Relaxed structures: In2GaAlAs4

In In2GaAlAs4, every As atom was replaced by P or Sb. Each began in the structure of In2GaAlAs4, and the atoms and the lattice relaxed within its symmetry.

In2GaAlAs4 (Cm), relaxed in r2SCAN (VASP):
{"group": "Cm", "cell": {"a": 13.785, "b": 4.155, "c": 7.225, "beta": 99.89}, "sites": [["Al", "2a", 0.4973, 0.5, 0.9948], ["As", "2a", 0.1783, 0, 0.0428], ["As", "2a", 0.1964, 0.5, 0.5796], ["As", "2a", 0.4338, 0, 0.8272], ["As", "2a", 0.4417, 0.5, 0.2987], ["Ga", "2a", 0.2521, 0, 0.7554], ["In", "2a", 0.0023, 0.5, 0.5068], ["In", "2a", 0.2481, 0.5, 0.2446]]}

In2GaAlP4 (Cm), relaxed in r2SCAN (VASP):
{"group": "Cm", "cell": {"a": 13.285, "b": 4.003, "c": 6.966, "beta": 99.88}, "sites": [["Al", "2a", 0.4971, 0.5, 0.9948], ["Ga", "2a", 0.2523, 0, 0.7556], ["In", "2a", 0.0026, 0.5, 0.5072], ["In", "2a", 0.2478, 0.5, 0.2443], ["P", "2a", 0.1779, 0, 0.0414], ["P", "2a", 0.197, 0.5, 0.5807], ["P", "2a", 0.4336, 0, 0.8279], ["P", "2a", 0.4418, 0.5, 0.2981]]}

In2GaAlP4 (Cm), held on the lattice of In2GaAlAs4, relaxed in r2SCAN (VASP):
{"group": "Cm", "cell": {"a": 13.783, "b": 4.154, "c": 7.224, "beta": 99.89}, "sites": [["Al", "2a", 0.4973, 0.5, 0.9959], ["Ga", "2a", 0.2522, 0, 0.7565], ["In", "2a", 0.0025, 0.5, 0.5051], ["In", "2a", 0.248, 0.5, 0.2442], ["P", "2a", 0.1782, 0, 0.0431], ["P", "2a", 0.1963, 0.5, 0.5801], ["P", "2a", 0.434, 0, 0.8272], ["P", "2a", 0.4416, 0.5, 0.2979]]}

In2GaAlP4 (Cm), held on the lattice of In2GaAlAs4, relaxed in PBE (VASP):
{"group": "Cm", "cell": {"a": 13.956, "b": 4.208, "c": 7.312, "beta": 99.89}, "sites": [["Al", "2a", 0.4974, 0.5, 0.9963], ["Ga", "2a", 0.2523, 0, 0.7569], ["In", "2a", 0.0025, 0.5, 0.5045], ["In", "2a", 0.2478, 0.5, 0.2439], ["P", "2a", 0.178, 0, 0.0437], ["P", "2a", 0.1962, 0.5, 0.5798], ["P", "2a", 0.4346, 0, 0.8276], ["P", "2a", 0.4414, 0.5, 0.2974]]}
